Computed properties of K5H3F2 (C2/m)

The starting structure is a calculated one from the Alexandria database (agm005592747).

We optimised the atoms and lattice with plane-wave r2SCAN in VASP, keeping the symmetry. We then ran the hybrid HSE06 (Quantum ESPRESSO) on the result. For comparison we relaxed it with PBEsol (Quantum ESPRESSO) and the machine-learned potential SevenNet-0+D3(BJ).

Computing times, on virtual CPUs of a shared Intel Xeon server
Method | k-points | One run
r2SCAN (VASP) | 6×6×6 | not given
r2SCAN (GPAW) | 6×6×6 | not given
PBEsol (Quantum ESPRESSO) | 6×6×6 | 2.9 min on 6 CPUs
HSE06 (Quantum ESPRESSO) | 4×4×4 | 41 min on 16 CPUs
SevenNet-0+D3(BJ) | n/a | under 1 s on 1 CPU
One run is the wall time to compute the 10-atom cell from scratch, at fixed geometry with those k-points, plus any analysis of its bands, orbitals and charges, which differs between methods.

The crystal is monoclinic (C2/m). Its primitive cell in extended XYZ format, in Å:
10
Lattice="0 -3.8826 0 -6.4292 1.9413 -0.0046 -1.7466 1.9413 -8.2836" pbc="T T T"
H -4.088 1.941 -4.144
H -6.968 0 -5.842
H -1.208 0 -2.446
F -3.479 0 -7.479
F -4.697 0 -0.809
K 0 0 0
K -2.997 -1.941 -1.566
K -5.179 1.941 -6.722
K -5.835 0 -3.26
K -2.341 0 -5.028

Band gap (eV): r2SCAN gives 4.36, HSE06 gives 5.00, PBEsol gives 3.78
Formation energy (eV/atom): r2SCAN gives −1.347, PBEsol gives −1.223, SevenNet-0+D3(BJ) gives −1.260
Volume per atom (Å³): r2SCAN gives 20.67, PBEsol gives 20.11, SevenNet-0+D3(BJ) gives 20.55
Bulk modulus (GPa): PBEsol gives 21, SevenNet-0+D3(BJ) gives 25
Harmonic-mean electron mass (m_e): r2SCAN gives 0.988, PBEsol gives 0.987
Shear modulus (GPa): PBEsol gives 14, SevenNet-0+D3(BJ) gives 12
Debye temperature from elasticity (K): PBEsol gives 324, SevenNet-0+D3(BJ) gives 307

In r2SCAN the gap is indirect; the valence edge is mainly H s; the conduction edge is mainly K s and K d.

At 0 K, PBEsol finds no imaginary vibration at the zone centre.